Relaxed structures: HFeO2

In HFeO2, every Fe atom was replaced by Co or Ga. Each began in the structure of HFeO2, and the atoms and the lattice relaxed within its symmetry.

HCoO2 (P21), relaxed in r2SCAN+rVV10:
{"group": "P2_1", "cell": {"a": 2.83, "b": 3.76, "c": 6.037, "beta": 103.55}, "sites": [["Co", "2a", 0.3183, 0.5076, 0.6366], ["H", "2a", 0.0222, 0.2068, 0.0442], ["O", "2a", 0.0754, 0.9982, 0.1507], ["O", "2a", 0.2901, 0.0051, 0.5801]]}

HCoO2 (started in P21), relaxed in rVV10 (doubtful: it relaxed to a cell whose proportions differ from the given one's by over 8%):
{"group": "Cmc2_1", "cell": {"a": 2.894, "b": 11.953, "c": 3.816}, "sites": [["Co", "4a", 0, 0.1806, 0.0088], ["H", "4a", 0, 0.478, 0.7057], ["O", "4a", 0, 0.212, 0.5053], ["O", "4a", 0, 0.4253, 0.498]]}

HGaO2 (Cmc21), relaxed in r2SCAN+rVV10:
{"group": "Cmc2_1", "cell": {"a": 2.977, "b": 12.15, "c": 3.859}, "sites": [["Ga", "4a", 0, 0.1782, 0.4911], ["H", "4a", 0, 0.4805, 0.8019], ["O", "4a", 0, 0.2086, 0.9904], ["O", "4a", 0, 0.4272, 0.9987]]}

HGaO2 (Cmc21), relaxed in rVV10:
{"group": "Cmc2_1", "cell": {"a": 3.044, "b": 12.376, "c": 3.928}, "sites": [["Ga", "4a", 0, 0.1773, 0.4905], ["H", "4a", 0, 0.4803, 0.8023], ["O", "4a", 0, 0.2094, 0.9897], ["O", "4a", 0, 0.4282, 0.9998]]}

HGaO2 (P1), held on the lattice of HFeO2, relaxed in r2SCAN+rVV10:
16
Lattice="-3.1029 0.0003 -3.8329 -3.0576 -0.0009 3.7965 -1.5395 6.1945 -0.0101" pbc="T T T"
Ga -3.092 2.209 -1.963
O -4.633 3.589 -1.975
O -4.633 0.947 -1.942
H -6.161 5.907 -0.784
H -3.081 5.908 -0.766
O -6.161 2.605 -0.076
O -3.081 2.605 -0.058
Ga -4.621 3.986 -0.065
Ga -1.541 3.986 -0.047
O -6.162 5.247 -0.044
O -3.082 5.247 -0.026
H -4.609 0.286 1.133
H -1.529 0.286 1.152
O -4.61 3.589 1.84
O -4.61 0.947 1.872
Ga -3.07 2.208 1.851

HGaO2 (P1), held on the lattice of HFeO2, relaxed in rVV10:
16
Lattice="-3.1849 0.0004 -3.778 -3.1309 -0.0008 3.7361 -1.5786 6.3323 -0.0114" pbc="T T T"
O -4.752 0.944 -1.907
Ga -3.172 2.212 -1.934
O -4.752 3.665 -1.947
H -6.317 6.055 -0.794
H -3.159 6.055 -0.773
O -6.317 2.667 -0.078
O -3.159 2.667 -0.058
Ga -4.738 4.12 -0.066
Ga -1.58 4.121 -0.045
O -6.318 5.388 -0.04
O -3.16 5.389 -0.019
H -4.725 0.277 1.096
H -1.567 0.277 1.117
O -4.725 0.943 1.85
Ga -3.145 2.211 1.823
O -4.725 3.664 1.811
